Orthorhombic La2In3AgS8 from first principles

This crystal was derived from Sc5AgS8 (F-43m) by replacing Sc by La, then replacing 60% of the La by In in an ordered pattern.

We optimised the atoms and lattice with plane-wave r2SCAN in our DFT code, keeping the symmetry. For comparison we relaxed it with the hybrid HSE06 (our DFT code) and PBEsol (our DFT code).

Computing times, on virtual CPUs of a shared AMD EPYC server
Method | k-points | One run
r2SCAN (our DFT code) | 5×5×5 | 2.7 min on 1 CPU
PBEsol (our DFT code) | 5×5×5 | 1.8 min on 1 CPU
MVS (VASP) | 5×5×5 | not given
revTPSS (VASP) | 5×5×5 | not given
HSE06 (our DFT code) | 2×2×2 | 1.7 min on 1 CPU
HISS (our DFT code) | 2×2×2 | 89 s on 1 CPU
One run is the wall time to compute the 14-atom cell from scratch, at fixed geometry with those k-points, plus any analysis of its bands, orbitals and charges, which differs between methods. Semilocal runs correct the energies, forces and stresses of HSE06 (our DFT code) and HISS (our DFT code) for a coarse k-mesh, and a single run's time leaves them out.

The formation energy's elemental references include the S8 molecule. The HSE06 k-mesh is coarse, which can put its gap about 0.05 eV off.

The crystal is orthorhombic (Imm2). Its primitive cell in POSCAR format:
La2In3AgS8
1.0
0.0739 5.6055 5.6871
5.761 0 5.761
5.6871 5.6055 0.0739
S In La Ag
8 3 2 1
Direct
0.6317 0.1401 0.6317
0.636 0.6152 0.1336
0.6317 0.5965 0.6317
0.1336 0.6152 0.636
0.1163 0.6069 0.1163
0.1157 0.1375 0.6093
0.1163 0.1605 0.1163
0.6093 0.1375 0.1157
0.7504 0.7496 0.7504
0.3672 0.367 0.8988
0.8988 0.367 0.3672
0.3704 0.8844 0.3704
0.3704 0.3748 0.3704
0.0021 0.9979 0.0021

Band gap (eV): r2SCAN gives 0.45, HSE06 gives 1.00, PBEsol gives 0.12
Formation energy (eV/atom): r2SCAN gives −1.241, HSE06 gives −1.161, PBEsol gives −1.017
Volume per atom (Å³): r2SCAN gives 25.90, HSE06 gives 25.90, PBEsol gives 25.11
Harmonic-mean electron mass (m_e): r2SCAN gives 0.170, HSE06 gives 0.173

In r2SCAN the valence edge is mainly S p and Ag d. The hybrid HISS in our DFT code disagrees on the band gap, giving 1.46 eV.

At 0 K, r2SCAN finds a vibration that is very soft or unstable. Its r2SCAN energy of mixing from La5AgS8 and In5AgS8 in the F-43m structure is +67 meV/atom.